Relaxed structures: Zr2Se3Te

One point defect at a time was put into Zr2Se3Te: Se vacancy (site 3 of 3); Te vacancy. The perfect cell has 36 atoms. Its lattice was held, and the atoms relaxed.

Zr2Se3Te (C2/m), relaxed in r2SCAN+D3(BJ):
{"group": "C2/m", "cell": {"a": 14.396, "b": 3.839, "c": 13.28, "beta": 117.56}, "sites": [["Se", "4i", 0.1283, 0.5, 0.9814], ["Se", "4i", 0.1285, 0, 0.2299], ["Se", "4i", 0.1294, 0.5, 0.4824], ["Te", "4i", 0.1076, 0, 0.7196], ["Zr", "4i", 0.2462, 0, 0.1213], ["Zr", "4i", 0.2473, 0.5, 0.3758]]}

Zr2Se3Te (C2/m), relaxed in r2SCAN+rVV10:
{"group": "C2/m", "cell": {"a": 14.421, "b": 3.844, "c": 13.292, "beta": 117.55}, "sites": [["Se", "4i", 0.1285, 0.5, 0.9815], ["Se", "4i", 0.1287, 0, 0.23], ["Se", "4i", 0.1295, 0.5, 0.4824], ["Te", "4i", 0.1077, 0, 0.7196], ["Zr", "4i", 0.2463, 0, 0.1214], ["Zr", "4i", 0.2474, 0.5, 0.3758]]}

A neutral Se vacancy (site 3 of 3) in Zr2Se3Te (C2/m), 36-atom cell, relaxed in r2SCAN+D3(BJ):
35
Lattice="7.1947 -5.7586 -0.2148 -7.1947 -5.7586 0.2148 -1.4035 5.7586 -11.7359" pbc="T T T"
Se -3.273 -3.845 -11.447
Se -3.356 0 -11.421
Se -3.273 3.845 -11.447
Zr 1.549 -1.869 -10.436
Zr 1.549 1.869 -10.436
Zr -5.731 0 -10.168
Se -0.926 -1.805 -9.159
Se -0.926 1.805 -9.159
Se -0.852 -5.759 -8.952
Te 2.679 0 -8.557
Te 2.57 -3.847 -8.47
Te -4.625 -1.912 -8.255
Zr -0.103 -3.59 -7.591
Zr -7.297 -2.169 -7.377
Zr 0.034 0 -7.315
Se 4.987 -1.825 -6.233
Se -2.208 -3.934 -6.019
Se -2.317 0 -6.04
Se 0.939 -1.956 -5.74
Se -6.255 -3.802 -5.525
Zr 5.806 -3.825 -4.599
Zr -1.388 -1.934 -4.384
Zr -1.669 -5.759 -4.136
Te 3.161 -3.853 -3.397
Te -4.033 -1.905 -3.182
Te -4.163 -5.759 -3.095
Se -0.535 -7.654 -2.691
Se -0.535 -3.863 -2.691
Se -0.504 0 -2.705
Zr 4.371 -5.759 -1.591
Zr -2.874 -7.721 -1.269
Zr -2.874 -3.796 -1.269
Se 1.949 -9.588 -0.258
Se 1.947 -5.759 -0.273
Se 1.949 -1.929 -0.258

A neutral Se vacancy (site 3 of 3) in Zr2Se3Te (C2/m), 36-atom cell, relaxed in rVV10:
35
Lattice="7.2119 -5.8027 -0.2417 -7.2119 -5.8027 0.2417 -1.3653 5.8027 -11.8132" pbc="T T T"
Se -3.21 -3.874 -11.492
Se -3.294 0 -11.47
Se -3.21 3.874 -11.492
Zr 1.584 -1.88 -10.519
Zr 1.584 1.88 -10.519
Zr -5.716 0 -10.229
Se -0.93 -1.821 -9.236
Se -0.93 1.821 -9.236
Se -0.859 -5.803 -9.039
Te 2.737 0 -8.618
Te 2.626 -3.881 -8.522
Te -4.586 -1.922 -8.281
Zr -0.08 -3.622 -7.651
Zr -7.292 -2.181 -7.41
Zr 0.052 0 -7.357
Se 4.995 -1.839 -6.304
Se -2.217 -3.963 -6.062
Se -2.33 0 -6.082
Se 0.993 -1.973 -5.77
Se -6.219 -3.83 -5.529
Zr 5.844 -3.849 -4.648
Zr -1.367 -1.953 -4.407
Zr -1.646 -5.803 -4.153
Te 3.157 -3.887 -3.446
Te -4.055 -1.915 -3.204
Te -4.175 -5.803 -3.118
Se -0.488 -7.714 -2.689
Se -0.488 -3.891 -2.689
Se -0.464 0 -2.699
Zr 4.398 -5.803 -1.618
Zr -2.869 -7.784 -1.261
Zr -2.869 -3.821 -1.261
Se 1.925 -9.661 -0.292
Se 1.916 -5.803 -0.298
Se 1.925 -1.945 -0.292

A neutral Se vacancy (site 3 of 3) in Zr2Se3Te (C2/m), 36-atom cell, relaxed in r2SCAN+rVV10:
35
Lattice="7.2076 -5.7656 -0.2123 -7.2076 -5.7656 0.2123 -1.4105 5.7656 -11.7484" pbc="T T T"
Se -3.283 -3.848 -11.458
Se -3.283 3.848 -11.458
Se -3.368 0 -11.434
Zr 1.55 -1.872 -10.448
Zr 1.55 1.872 -10.448
Zr -5.744 0 -10.182
Se -0.931 -1.809 -9.166
Se -0.931 1.809 -9.166
Se -0.857 -5.766 -8.964
Te 2.677 0 -8.567
Te 2.57 -3.852 -8.478
Te -4.638 -1.914 -8.265
Zr -0.105 -3.597 -7.598
Zr -7.313 -2.169 -7.385
Zr 0.03 0 -7.321
Se 4.994 -1.827 -6.237
Se -2.214 -3.939 -6.024
Se -2.322 0 -6.046
Se 0.937 -1.956 -5.748
Se -6.27 -3.809 -5.535
Zr 5.813 -3.83 -4.602
Zr -1.394 -1.936 -4.39
Zr -1.671 -5.766 -4.139
Te 3.166 -3.859 -3.397
Te -4.041 -1.907 -3.185
Te -4.17 -5.766 -3.103
Se -0.539 -7.667 -2.695
Se -0.539 -3.865 -2.695
Se -0.508 0 -2.709
Zr 4.381 -5.766 -1.591
Zr -2.879 -7.729 -1.274
Zr -2.879 -3.802 -1.274
Se 1.955 -9.6 -0.256
Se 1.952 -5.766 -0.27
Se 1.955 -1.931 -0.256

A neutral Te vacancy in Zr2Se3Te (C2/m), 36-atom cell, relaxed in r2SCAN+D3(BJ):
35
Lattice="7.1947 -5.7586 -0.2148 -7.1947 -5.7586 0.2148 -1.4035 5.7586 -11.7359" pbc="T T T"
Se -3.371 3.839 -11.54
Se -3.305 -3.731 -11.35
Se -3.305 -0.108 -11.35
Zr 1.448 -1.92 -10.422
Zr 1.373 1.967 -10.361
Zr -5.822 -0.048 -10.146
Se -0.951 -5.774 -9.05
Se -0.876 -1.92 -9.075
Se -0.951 1.935 -9.05
Te 2.611 -3.845 -8.566
Te 2.611 0.006 -8.566
Te -4.585 -1.92 -8.351
Zr -0.008 -3.889 -7.441
Zr -0.008 0.05 -7.441
Zr -7.238 -1.92 -7.094
Se 4.825 -1.92 -6.234
Se -2.323 -3.774 -6.014
Se -2.323 -0.065 -6.014
Se 1.073 -1.92 -5.782
Se 0.927 -5.763 -5.705
Se -6.267 -3.834 -5.491
Zr 5.797 -3.848 -4.594
Zr -1.116 -1.92 -4.585
Zr -1.398 -5.749 -4.379
Te 3.156 -3.932 -3.361
Te -4.039 -5.666 -3.146
Se -0.549 -7.678 -2.69
Se -0.608 -3.772 -2.701
Se -0.608 -0.067 -2.701
Zr -2.929 -7.678 -1.376
Zr 4.435 -5.527 -1.357
Zr -2.759 -4.071 -1.142
Se 1.994 -9.606 -0.345
Se 1.994 -5.75 -0.345
Se 1.871 -1.92 -0.29

A neutral Te vacancy in Zr2Se3Te (C2/m), 36-atom cell, relaxed in rVV10:
35
Lattice="7.2119 -5.8027 -0.2417 -7.2119 -5.8027 0.2417 -1.3653 5.8027 -11.8132" pbc="T T T"
Se -3.305 3.868 -11.576
Se -3.246 -3.764 -11.402
Se -3.246 -0.104 -11.402
Zr 1.474 -1.934 -10.509
Zr 1.395 1.983 -10.447
Zr -5.817 -0.049 -10.205
Se -0.883 -1.934 -9.152
Se -0.959 -5.819 -9.128
Se -0.959 1.95 -9.128
Te 2.663 -3.874 -8.624
Te 2.663 0.006 -8.624
Te -4.544 -1.934 -8.394
Zr 0.011 -3.921 -7.499
Zr 0.011 0.053 -7.499
Zr -7.234 -1.934 -7.111
Se 4.834 -1.934 -6.302
Se -2.338 -3.806 -6.053
Se -2.338 -0.063 -6.053
Se 1.121 -1.934 -5.811
Se 0.984 -5.81 -5.736
Se -6.228 -3.862 -5.495
Zr 5.84 -3.88 -4.639
Zr -1.102 -1.934 -4.612
Zr -1.372 -5.791 -4.397
Te 3.157 -3.963 -3.409
Te -4.055 -5.708 -3.167
Se -0.501 -7.737 -2.683
Se -0.563 -3.8 -2.697
Se -0.563 -0.069 -2.697
Zr -2.921 -7.737 -1.381
Zr 4.457 -5.578 -1.378
Zr -2.755 -4.093 -1.136
Se 1.967 -9.676 -0.384
Se 1.967 -5.798 -0.384
Se 1.844 -1.934 -0.323

A neutral Te vacancy in Zr2Se3Te (C2/m), 36-atom cell, relaxed in r2SCAN+rVV10:
35
Lattice="7.2076 -5.7656 -0.2123 -7.2076 -5.7656 0.2123 -1.4105 5.7656 -11.7484" pbc="T T T"
Se -3.38 3.844 -11.548
Se -3.317 -3.739 -11.366
Se -3.317 -0.105 -11.366
Zr 1.447 -1.922 -10.429
Zr 1.373 1.969 -10.374
Zr -5.834 -0.047 -10.161
Se -0.954 -5.784 -9.061
Se -0.88 -1.922 -9.083
Se -0.954 1.94 -9.061
Te 2.613 -3.851 -8.573
Te 2.613 0.007 -8.573
Te -4.599 -1.922 -8.363
Zr -0.01 -3.894 -7.449
Zr -0.01 0.05 -7.449
Zr -7.252 -1.922 -7.104
Se 4.834 -1.922 -6.237
Se -2.328 -3.78 -6.021
Se -2.328 -0.064 -6.021
Se 1.068 -1.922 -5.789
Se 0.924 -5.769 -5.712
Se -6.283 -3.84 -5.5
Zr 5.804 -3.851 -4.596
Zr -1.123 -1.922 -4.591
Zr -1.404 -5.758 -4.384
Te 3.162 -3.936 -3.361
Te -4.045 -5.674 -3.149
Se -0.555 -7.687 -2.692
Se -0.61 -3.778 -2.706
Se -0.61 -0.066 -2.706
Zr -2.939 -7.687 -1.373
Zr 4.444 -5.539 -1.359
Zr -2.763 -4.071 -1.147
Se 2.001 -9.616 -0.342
Se 2.001 -5.758 -0.342
Se 1.871 -1.922 -0.288
